Relaxed structures: PtPd3Ag2

The outermost plane of Ag on both faces of a (001) film of PtPd3Ag2 was replaced by Cu, Cd or Au. The film has 12 atoms in its cell. They relaxed, at the in-plane lattice that an earlier step gave it.

A (001) film of PtPd3Ag2, about 8 Å thick (on the ordered crystal's own axes), relaxed in PBEsol:
12
Lattice="7.9369 0 0 0 2.7543 0 0 0 19.9809" pbc="T T F"
Ag 0.953 2.066 6.466
Pd 4.95 2.066 6.672
Pd 2.918 0.689 7.847
Pt 6.912 0.689 7.859
Pd 0.89 2.066 9.237
Ag 4.947 2.066 9.357
Ag 2.895 0.689 10.624
Pd 6.952 0.689 10.744
Pt 0.931 2.066 12.122
Pd 4.924 2.066 12.134
Pd 2.892 0.689 13.309
Ag 6.89 0.689 13.515

A (001) film of PtPd3Ag2, about 8 Å thick (on the ordered crystal's own axes), relaxed in r2SCAN:
12
Lattice="7.9369 0 0 0 2.7543 0 0 0 19.9809" pbc="T T F"
Ag 0.973 2.066 6.378
Pd 4.948 2.066 6.605
Pd 2.917 0.689 7.823
Pt 6.919 0.689 7.798
Pd 0.879 2.066 9.204
Ag 4.959 2.066 9.337
Ag 2.884 0.689 10.644
Pd 6.963 0.689 10.777
Pt 0.924 2.066 12.183
Pd 4.926 2.066 12.158
Pd 2.895 0.689 13.376
Ag 6.87 0.689 13.603

A (001) film of PtPd3Ag2, about 8 Å thick (on the ordered crystal's own axes), with Cu for the outermost Ag, relaxed in PBEsol:
12
Lattice="7.9369 0 0 0 2.7543 0 0 0 20.0469" pbc="T T F"
Pd 4.949 2.066 6.729
Cu 0.944 2.066 6.832
Pd 2.876 0.689 7.84
Pt 6.963 0.689 7.832
Pd 0.908 2.066 9.34
Ag 4.936 2.066 9.38
Ag 2.906 0.689 10.667
Pd 6.935 0.689 10.706
Pt 0.88 2.066 12.215
Pd 4.966 2.066 12.207
Cu 6.899 0.689 13.215
Pd 2.894 0.689 13.318

A (001) film of PtPd3Ag2, about 8 Å thick (on the ordered crystal's own axes), with Cu for the outermost Ag, relaxed in r2SCAN:
12
Lattice="7.9369 0 0 0 2.7543 0 0 0 20.0469" pbc="T T F"
Pd 4.947 2.066 6.661
Cu 0.956 2.066 6.779
Pd 2.877 0.689 7.81
Pt 6.969 0.689 7.768
Pd 0.901 2.066 9.314
Ag 4.945 2.066 9.355
Ag 2.897 0.689 10.692
Pd 6.942 0.689 10.733
Pd 4.966 2.066 12.237
Pt 0.873 2.066 12.279
Cu 6.887 0.689 13.268
Pd 2.895 0.689 13.386

A (001) film of PtPd3Ag2, about 8 Å thick (on the ordered crystal's own axes), with Cd for the outermost Ag, relaxed in PBEsol:
12
Lattice="7.9369 0 0 0 2.7543 0 0 0 20.0469" pbc="T T F"
Cd 0.981 2.066 6.51
Pd 4.946 2.066 6.701
Pd 2.914 0.689 7.871
Pt 6.933 0.689 7.866
Pd 0.898 2.066 9.298
Ag 4.947 2.066 9.382
Ag 2.895 0.689 10.665
Pd 6.945 0.689 10.749
Pt 0.909 2.066 12.181
Pd 4.928 2.066 12.176
Pd 2.897 0.689 13.346
Cd 6.862 0.689 13.537

A (001) film of PtPd3Ag2, about 8 Å thick (on the ordered crystal's own axes), with Cd for the outermost Ag, relaxed in r2SCAN:
12
Lattice="7.9369 0 0 0 2.7543 0 0 0 20.0469" pbc="T T F"
Cd 0.994 2.066 6.446
Pd 4.944 2.066 6.637
Pd 2.913 0.689 7.841
Pt 6.942 0.689 7.809
Pd 0.893 2.066 9.278
Ag 4.955 2.066 9.361
Ag 2.887 0.689 10.685
Pd 6.95 0.689 10.768
Pt 0.901 2.066 12.238
Pd 4.93 2.066 12.206
Pd 2.898 0.689 13.41
Cd 6.848 0.689 13.601

A (001) film of PtPd3Ag2, about 8 Å thick (on the ordered crystal's own axes), with Au for the outermost Ag, relaxed in PBEsol:
12
Lattice="7.9369 0 0 0 2.7543 0 0 0 20.0469" pbc="T T F"
Au 0.956 2.066 6.537
Pd 4.963 2.066 6.694
Pd 2.932 0.689 7.87
Pt 6.913 0.689 7.899
Pd 0.905 2.066 9.308
Ag 4.934 2.066 9.379
Ag 2.908 0.689 10.668
Pd 6.938 0.689 10.739
Pt 0.929 2.066 12.148
Pd 4.911 2.066 12.177
Pd 2.879 0.689 13.353
Au 6.886 0.689 13.51

A (001) film of PtPd3Ag2, about 8 Å thick (on the ordered crystal's own axes), with Au for the outermost Ag, relaxed in r2SCAN:
12
Lattice="7.9369 0 0 0 2.7543 0 0 0 20.0469" pbc="T T F"
Au 0.969 2.066 6.447
Pd 4.966 2.066 6.624
Pd 2.93 0.689 7.845
Pt 6.92 0.689 7.849
Pd 0.897 2.066 9.277
Ag 4.942 2.066 9.357
Ag 2.901 0.689 10.69
Pd 6.946 0.689 10.77
Pt 0.923 2.066 12.198
Pd 4.912 2.066 12.202
Pd 2.876 0.689 13.423
Au 6.874 0.689 13.6
